Relaxed structures: As9Se4S2

In As9Se4S2, every As atom was replaced by P, Sb or Bi. Each began in the structure of As9Se4S2, and the atoms and the lattice relaxed within its symmetry.

As9Se4S2 (P-1), relaxed in r2SCAN (VASP):
{"group": "P-1", "cell": {"a": 6.397, "b": 6.608, "c": 9.557, "alpha": 77.27, "beta": 79.36, "gamma": 61.36}, "sites": [["As", "1a", 0, 0, 0], ["As", "2i", 0.0133, 0.1831, 0.4381], ["As", "2i", 0.3011, 0.1678, 0.5931], ["As", "2i", 0.3383, 0.5166, 0.4359], ["As", "2i", 0.3677, 0.3177, 0.9764], ["S", "2i", 0.3229, 0.9315, 0.1535], ["Se", "2i", 0.0544, 0.3466, 0.8051], ["Se", "2i", 0.346, 0.7026, 0.8382]]}

As9Se4S2 (P-1), relaxed in PBEsol (VASP):
{"group": "P-1", "cell": {"a": 6.384, "b": 6.476, "c": 9.046, "alpha": 92.6, "beta": 99.85, "gamma": 119.42}, "sites": [["As", "1c", 0, 0.5, 0], ["As", "2i", 0.1405, 0.9788, 0.426], ["As", "2i", 0.1926, 0.6815, 0.5753], ["As", "2i", 0.3294, 0.1817, 0.9884], ["As", "2i", 0.4716, 0.6597, 0.4177], ["S", "2i", 0.2705, 0.4442, 0.8393], ["Se", "2i", 0.0549, 0.2079, 0.1764], ["Se", "2i", 0.3984, 0.8654, 0.1908]]}

P9Se4S2 (P-1), relaxed in PBEsol (VASP):
{"group": "P-1", "cell": {"a": 5.758, "b": 5.758, "c": 10.9, "alpha": 85.47, "beta": 80.36, "gamma": 60.25}, "sites": [["P", "1e", 0.5, 0.5, 0], ["P", "2i", 0.0188, 0.8325, 0.4431], ["P", "2i", 0.1786, 0.161, 0.9993], ["P", "2i", 0.315, 0.5, 0.5566], ["P", "2i", 0.3515, 0.1655, 0.443], ["S", "2i", 0.4626, 0.8349, 0.1224], ["Se", "2i", 0.1215, 0.4998, 0.1415], ["Se", "2i", 0.2136, 0.8318, 0.8583]]}

Sb9Se4S2 (P-1), relaxed in PBEsol (VASP):
{"group": "P-1", "cell": {"a": 7.037, "b": 7.127, "c": 9.464, "alpha": 93.51, "beta": 99.74, "gamma": 119.36}, "sites": [["S", "2i", 0.2682, 0.4334, 0.8424], ["Sb", "1c", 0, 0.5, 0], ["Sb", "2i", 0.1363, 0.9729, 0.4125], ["Sb", "2i", 0.1971, 0.6823, 0.5911], ["Sb", "2i", 0.3337, 0.1827, 0.9989], ["Sb", "2i", 0.4702, 0.6515, 0.4073], ["Se", "2i", 0.0414, 0.2044, 0.1744], ["Se", "2i", 0.4001, 0.8572, 0.1858]]}

Bi9Se4S2 (P-1), relaxed in PBEsol (VASP):
{"group": "P-1", "cell": {"a": 6.978, "b": 7.015, "c": 10.235, "alpha": 96.54, "beta": 97.25, "gamma": 118.8}, "sites": [["Bi", "1c", 0, 0.5, 0], ["Bi", "2i", 0.1231, 0.935, 0.3959], ["Bi", "2i", 0.2277, 0.6803, 0.6002], ["Bi", "2i", 0.3309, 0.1722, 0.0009], ["Bi", "2i", 0.4902, 0.3474, 0.6114], ["S", "2i", 0.2806, 0.4454, 0.8471], ["Se", "2i", 0.0555, 0.2218, 0.1799], ["Se", "2i", 0.393, 0.8867, 0.1813]]}

P9Se4S2 (P-1), held on the lattice of As9Se4S2, relaxed in r2SCAN (VASP):
{"group": "P-1", "cell": {"a": 6.396, "b": 6.608, "c": 9.558, "alpha": 77.25, "beta": 79.38, "gamma": 61.4}, "sites": [["P", "1a", 0, 0, 0], ["P", "2i", 0.002, 0.1918, 0.4528], ["P", "2i", 0.2619, 0.2056, 0.5927], ["P", "2i", 0.3286, 0.5183, 0.4531], ["P", "2i", 0.4044, 0.3084, 0.9781], ["S", "2i", 0.3165, 0.921, 0.145], ["Se", "2i", 0.0638, 0.3366, 0.8051], ["Se", "2i", 0.3416, 0.6961, 0.8533]]}

P9Se4S2 (P-1), held on the lattice of As9Se4S2, relaxed in PBEsol (VASP):
{"group": "P-1", "cell": {"a": 6.386, "b": 6.482, "c": 9.04, "alpha": 92.55, "beta": 99.9, "gamma": 119.4}, "sites": [["P", "1c", 0, 0.5, 0], ["P", "2i", 0.1476, 0.9784, 0.444], ["P", "2i", 0.1868, 0.6876, 0.5552], ["P", "2i", 0.2999, 0.1882, 0.9799], ["P", "2i", 0.4681, 0.6955, 0.412], ["S", "2i", 0.2522, 0.4294, 0.8489], ["Se", "2i", 0.0431, 0.2006, 0.1601], ["Se", "2i", 0.4006, 0.8511, 0.1947]]}
